Relaxed structures: Sb4Se3

A uniaxial stress strained Sb4Se3 along [1-100]. Positive strain is tensile. The atoms and the rest of the lattice relaxed, so that the only stress is the imposed one.

Sb4Se3 (R-3m), relaxed in LDA (VASP):
{"group": "R-3m", "cell": {"a": 4.112, "c": 38.157}, "sites": [["Sb", "6c", 0, 0, 0.1456], ["Sb", "6c", 0, 0, 0.2867], ["Se", "3a", 0, 0, 0], ["Se", "6c", 0, 0, 0.4195]]}

Sb4Se3 (R-3m), relaxed in optPBE-vdW (VASP):
{"group": "R-3m", "cell": {"a": 4.201, "c": 40.923}, "sites": [["Sb", "6c", 0, 0, 0.1468], ["Sb", "6c", 0, 0, 0.2881], ["Se", "3a", 0, 0, 0], ["Se", "6c", 0, 0, 0.4159]]}

Sb4Se3 (R-3m), relaxed in HSE06+D3(BJ) (our DFT code):
{"group": "R-3m", "cell": {"a": 4.07, "c": 38.673}, "sites": [["Sb", "6c", 0, 0, 0.1462], ["Sb", "6c", 0, 0, 0.2871], ["Se", "3a", 0, 0, 0], ["Se", "6c", 0, 0, 0.4182]]}

Sb4Se3 (R-3m), relaxed in rev-vdW-DF2 (CP2K):
{"group": "R-3m", "cell": {"a": 4.208, "c": 40.04}, "sites": [["Sb", "6c", 0, 0, 0.1464], ["Sb", "6c", 0, 0, 0.2874], ["Se", "3a", 0, 0, 0], ["Se", "6c", 0, 0, 0.4175]]}

Sb4Se3 (R-3m), -2% uniaxial strain along [1-100], relaxed in r2SCAN+D3(BJ) (our DFT code):
{"group": "C2/m", "cell": {"a": 6.986, "b": 4.135, "c": 13.944, "beta": 100.46}, "sites": [["Sb", "4i", 0.1467, 0, 0.4415], ["Sb", "4i", 0.2113, 0.5, 0.134], ["Se", "2a", 0, 0, 0], ["Se", "4i", 0.0836, 0.5, 0.7553]]}

Sb4Se3 (R-3m), -2% uniaxial strain along [1-100], relaxed in rVV10 (our DFT code):
{"group": "C2/m", "cell": {"a": 7.174, "b": 4.252, "c": 13.781, "beta": 100.76}, "sites": [["Sb", "4i", 0.1465, 0, 0.4401], ["Sb", "4i", 0.2126, 0.5, 0.138], ["Se", "2a", 0, 0, 0], ["Se", "4i", 0.0823, 0.5, 0.7483]]}

Sb4Se3 (R-3m), -2% uniaxial strain along [1-100], relaxed in LDA (VASP):
{"group": "C2/m", "cell": {"a": 6.979, "b": 4.139, "c": 13.072, "beta": 101.0}, "sites": [["Sb", "4i", 0.1456, 0, 0.4369], ["Sb", "4i", 0.213, 0.5, 0.1397], ["Se", "2a", 0, 0, 0], ["Se", "4i", 0.0808, 0.5, 0.7417]]}

Sb4Se3 (R-3m), -2% uniaxial strain along [1-100], relaxed in optPBE-vdW (VASP):
{"group": "C2/m", "cell": {"a": 7.13, "b": 4.221, "c": 14.037, "beta": 100.57}, "sites": [["Sb", "4i", 0.1466, 0, 0.4408], ["Sb", "4i", 0.212, 0.5, 0.1352], ["Se", "2a", 0, 0, 0], ["Se", "4i", 0.0831, 0.5, 0.7531]]}

Sb4Se3 (R-3m), -2% uniaxial strain along [1-100], relaxed in HSE06+D3(BJ) (our DFT code):
{"group": "C2/m", "cell": {"a": 6.907, "b": 4.093, "c": 13.238, "beta": 100.81}, "sites": [["Sb", "4i", 0.146, 0, 0.4386], ["Sb", "4i", 0.2124, 0.5, 0.1385], ["Se", "2a", 0, 0, 0], ["Se", "4i", 0.0817, 0.5, 0.7453]]}

Sb4Se3 (R-3m), -2% uniaxial strain along [1-100], relaxed in rev-vdW-DF2 (CP2K):
{"group": "C2/m", "cell": {"a": 7.144, "b": 4.234, "c": 13.707, "beta": 100.8}, "sites": [["Sb", "4i", 0.1462, 0, 0.4394], ["Sb", "4i", 0.2125, 0.5, 0.1376], ["Se", "2a", 0, 0, 0], ["Se", "4i", 0.082, 0.5, 0.7477]]}

Sb4Se3 (R-3m), -1% uniaxial strain along [1-100], relaxed in r2SCAN+D3(BJ) (our DFT code):
{"group": "C2/m", "cell": {"a": 7.057, "b": 4.124, "c": 13.846, "beta": 100.19}, "sites": [["Sb", "4i", 0.1469, 0, 0.4414], ["Sb", "4i", 0.2114, 0.5, 0.1343], ["Se", "2a", 0, 0, 0], ["Se", "4i", 0.0843, 0.5, 0.7548]]}

Sb4Se3 (R-3m), -1% uniaxial strain along [1-100], relaxed in rVV10 (our DFT code):
{"group": "C2/m", "cell": {"a": 7.247, "b": 4.238, "c": 13.715, "beta": 100.53}, "sites": [["Sb", "4i", 0.1466, 0, 0.4401], ["Sb", "4i", 0.2127, 0.5, 0.1381], ["Se", "2a", 0, 0, 0], ["Se", "4i", 0.0824, 0.5, 0.7483]]}

Sb4Se3 (R-3m), -1% uniaxial strain along [1-100], relaxed in LDA (VASP):
{"group": "C2/m", "cell": {"a": 7.05, "b": 4.124, "c": 13.005, "beta": 100.78}, "sites": [["Sb", "4i", 0.1456, 0, 0.4368], ["Sb", "4i", 0.2131, 0.5, 0.1398], ["Se", "2a", 0, 0, 0], ["Se", "4i", 0.0807, 0.5, 0.7416]]}

Sb4Se3 (R-3m), -1% uniaxial strain along [1-100], relaxed in optPBE-vdW (VASP):
{"group": "C2/m", "cell": {"a": 7.203, "b": 4.21, "c": 13.946, "beta": 100.31}, "sites": [["Sb", "4i", 0.1467, 0, 0.4406], ["Sb", "4i", 0.2118, 0.5, 0.1354], ["Se", "2a", 0, 0, 0], ["Se", "4i", 0.0837, 0.5, 0.7528]]}

Sb4Se3 (R-3m), -1% uniaxial strain along [1-100], relaxed in HSE06+D3(BJ) (our DFT code):
{"group": "C2/m", "cell": {"a": 6.978, "b": 4.081, "c": 13.168, "beta": 100.55}, "sites": [["Sb", "4i", 0.1461, 0, 0.4385], ["Sb", "4i", 0.2125, 0.5, 0.1386], ["Se", "2a", 0, 0, 0], ["Se", "4i", 0.0819, 0.5, 0.7453]]}

Sb4Se3 (R-3m), -1% uniaxial strain along [1-100], relaxed in rev-vdW-DF2 (CP2K):
{"group": "C2/m", "cell": {"a": 7.216, "b": 4.22, "c": 13.638, "beta": 100.54}, "sites": [["Sb", "4i", 0.1463, 0, 0.4393], ["Sb", "4i", 0.2125, 0.5, 0.1377], ["Se", "2a", 0, 0, 0], ["Se", "4i", 0.0822, 0.5, 0.7476]]}

Sb4Se3 (R-3m), +1% uniaxial strain along [1-100], relaxed in r2SCAN+D3(BJ) (our DFT code):
{"group": "C2/m", "cell": {"a": 7.199, "b": 4.107, "c": 13.652, "beta": 99.75}, "sites": [["Sb", "4i", 0.1472, 0, 0.4411], ["Sb", "4i", 0.2119, 0.5, 0.135], ["Se", "2a", 0, 0, 0], ["Se", "4i", 0.0851, 0.5, 0.7538]]}

Sb4Se3 (R-3m), +1% uniaxial strain along [1-100], relaxed in rVV10 (our DFT code):
{"group": "C2/m", "cell": {"a": 7.393, "b": 4.217, "c": 13.564, "beta": 100.12}, "sites": [["Sb", "4i", 0.1467, 0, 0.44], ["Sb", "4i", 0.2129, 0.5, 0.1384], ["Se", "2a", 0, 0, 0], ["Se", "4i", 0.083, 0.5, 0.748]]}

Sb4Se3 (R-3m), +1% uniaxial strain along [1-100], relaxed in LDA (VASP):
{"group": "C2/m", "cell": {"a": 7.192, "b": 4.101, "c": 12.877, "beta": 100.39}, "sites": [["Sb", "4i", 0.1456, 0, 0.4368], ["Sb", "4i", 0.2134, 0.5, 0.1399], ["Se", "2a", 0, 0, 0], ["Se", "4i", 0.0806, 0.5, 0.7417]]}

Sb4Se3 (R-3m), +1% uniaxial strain along [1-100], relaxed in optPBE-vdW (VASP):
{"group": "C2/m", "cell": {"a": 7.348, "b": 4.191, "c": 13.769, "beta": 99.86}, "sites": [["Sb", "4i", 0.147, 0, 0.4405], ["Sb", "4i", 0.2119, 0.5, 0.1359], ["Se", "2a", 0, 0, 0], ["Se", "4i", 0.0847, 0.5, 0.7522]]}

Sb4Se3 (R-3m), +1% uniaxial strain along [1-100], relaxed in HSE06+D3(BJ) (our DFT code):
{"group": "C2/m", "cell": {"a": 7.118, "b": 4.059, "c": 13.034, "beta": 100.11}, "sites": [["Sb", "4i", 0.1463, 0, 0.4385], ["Sb", "4i", 0.2132, 0.5, 0.1387], ["Se", "2a", 0, 0, 0], ["Se", "4i", 0.0821, 0.5, 0.7453]]}

Sb4Se3 (R-3m), +1% uniaxial strain along [1-100], relaxed in rev-vdW-DF2 (CP2K):
{"group": "C2/m", "cell": {"a": 7.362, "b": 4.198, "c": 13.491, "beta": 100.13}, "sites": [["Sb", "4i", 0.1465, 0, 0.4392], ["Sb", "4i", 0.2128, 0.5, 0.138], ["Se", "2a", 0, 0, 0], ["Se", "4i", 0.0827, 0.5, 0.7473]]}

Sb4Se3 (R-3m), +2% uniaxial strain along [1-100], relaxed in r2SCAN+D3(BJ) (our DFT code):
{"group": "C2/m", "cell": {"a": 7.27, "b": 4.098, "c": 13.562, "beta": 99.56}, "sites": [["Sb", "4i", 0.1473, 0, 0.441], ["Sb", "4i", 0.2122, 0.5, 0.1353], ["Se", "2a", 0, 0, 0], ["Se", "4i", 0.0855, 0.5, 0.7534]]}

Sb4Se3 (R-3m), +2% uniaxial strain along [1-100], relaxed in rVV10 (our DFT code):
{"group": "C2/m", "cell": {"a": 7.466, "b": 4.207, "c": 13.488, "beta": 99.97}, "sites": [["Sb", "4i", 0.1468, 0, 0.44], ["Sb", "4i", 0.2133, 0.5, 0.1385], ["Se", "2a", 0, 0, 0], ["Se", "4i", 0.0832, 0.5, 0.7479]]}

Sb4Se3 (R-3m), +2% uniaxial strain along [1-100], relaxed in LDA (VASP):
{"group": "C2/m", "cell": {"a": 7.263, "b": 4.088, "c": 12.821, "beta": 100.22}, "sites": [["Sb", "4i", 0.1455, 0, 0.4368], ["Sb", "4i", 0.2137, 0.5, 0.1399], ["Se", "2a", 0, 0, 0], ["Se", "4i", 0.0805, 0.5, 0.7418]]}

Sb4Se3 (R-3m), +2% uniaxial strain along [1-100], relaxed in optPBE-vdW (VASP):
{"group": "C2/m", "cell": {"a": 7.42, "b": 4.183, "c": 13.681, "beta": 99.67}, "sites": [["Sb", "4i", 0.1471, 0, 0.4404], ["Sb", "4i", 0.2121, 0.5, 0.1361], ["Se", "2a", 0, 0, 0], ["Se", "4i", 0.0852, 0.5, 0.7519]]}

Sb4Se3 (R-3m), +2% uniaxial strain along [1-100], relaxed in HSE06+D3(BJ) (our DFT code):
{"group": "C2/m", "cell": {"a": 7.188, "b": 4.048, "c": 12.967, "beta": 99.91}, "sites": [["Sb", "4i", 0.1463, 0, 0.4385], ["Sb", "4i", 0.2135, 0.5, 0.1387], ["Se", "2a", 0, 0, 0], ["Se", "4i", 0.0823, 0.5, 0.7453]]}

Sb4Se3 (R-3m), +2% uniaxial strain along [1-100], relaxed in rev-vdW-DF2 (CP2K):
{"group": "C2/m", "cell": {"a": 7.434, "b": 4.189, "c": 13.417, "beta": 99.96}, "sites": [["Sb", "4i", 0.1466, 0, 0.4392], ["Sb", "4i", 0.213, 0.5, 0.1381], ["Se", "2a", 0, 0, 0], ["Se", "4i", 0.083, 0.5, 0.7472]]}

Sb4Se3 (R-3m), +2% uniaxial strain along [1-100], other dimensions held, relaxed in r2SCAN+D3(BJ) (our DFT code):
{"group": "C2/m", "cell": {"a": 7.271, "b": 4.115, "c": 13.751, "beta": 100.15}, "sites": [["Sb", "4i", 0.1464, 0, 0.4418], ["Sb", "4i", 0.2138, 0.5, 0.134], ["Se", "2a", 0, 0, 0], ["Se", "4i", 0.0824, 0.5, 0.756]]}

Sb4Se3 (R-3m), +2% uniaxial strain along [1-100], other dimensions held, relaxed in rVV10 (our DFT code):
{"group": "C2/m", "cell": {"a": 7.467, "b": 4.226, "c": 13.648, "beta": 100.51}, "sites": [["Sb", "4i", 0.146, 0, 0.4405], ["Sb", "4i", 0.2144, 0.5, 0.1378], ["Se", "2a", 0, 0, 0], ["Se", "4i", 0.0808, 0.5, 0.7497]]}

Sb4Se3 (R-3m), +2% uniaxial strain along [1-100], other dimensions held, relaxed in LDA (VASP):
{"group": "C2/m", "cell": {"a": 7.264, "b": 4.111, "c": 12.948, "beta": 100.78}, "sites": [["Sb", "4i", 0.1448, 0, 0.4373], ["Sb", "4i", 0.2146, 0.5, 0.1393], ["Se", "2a", 0, 0, 0], ["Se", "4i", 0.0787, 0.5, 0.7434]]}

Sb4Se3 (R-3m), +2% uniaxial strain along [1-100], other dimensions held, relaxed in optPBE-vdW (VASP):
{"group": "C2/m", "cell": {"a": 7.421, "b": 4.201, "c": 13.862, "beta": 100.28}, "sites": [["Sb", "4i", 0.1462, 0, 0.4411], ["Sb", "4i", 0.2138, 0.5, 0.1351], ["Se", "2a", 0, 0, 0], ["Se", "4i", 0.082, 0.5, 0.7542]]}

Sb4Se3 (R-3m), +2% uniaxial strain along [1-100], other dimensions held, relaxed in HSE06+D3(BJ) (our DFT code):
{"group": "C2/m", "cell": {"a": 7.189, "b": 4.069, "c": 13.113, "beta": 100.53}, "sites": [["Sb", "4i", 0.1455, 0, 0.439], ["Sb", "4i", 0.2147, 0.5, 0.138], ["Se", "2a", 0, 0, 0], ["Se", "4i", 0.0799, 0.5, 0.7471]]}

Sb4Se3 (R-3m), +2% uniaxial strain along [1-100], other dimensions held, relaxed in rev-vdW-DF2 (CP2K):
{"group": "C2/m", "cell": {"a": 7.435, "b": 4.208, "c": 13.575, "beta": 100.52}, "sites": [["Sb", "4i", 0.1458, 0, 0.4398], ["Sb", "4i", 0.2141, 0.5, 0.1373], ["Se", "2a", 0, 0, 0], ["Se", "4i", 0.0806, 0.5, 0.7491]]}
